Relaxed structures: CdSe

In CdSe, every Cd atom was replaced by Mg or Zn. Each began in the structure of CdSe, and the atoms and the lattice relaxed within its symmetry.

CdSe (P63mc), relaxed in PBE+D4 (CP2K):
{"group": "P6_3mc", "cell": {"a": 4.344, "c": 7.111}, "sites": [["Cd", "2b", "1/3", "2/3", 0.0005], ["Se", "2b", "1/3", "2/3", 0.3753]]}

ZnSe (P63mc), relaxed in PBEsol (Quantum ESPRESSO):
{"group": "P6_3mc", "cell": {"a": 3.974, "c": 6.53}, "sites": [["Se", "2b", "1/3", "2/3", 0.3749], ["Zn", "2b", "1/3", "2/3", 0.0009]]}
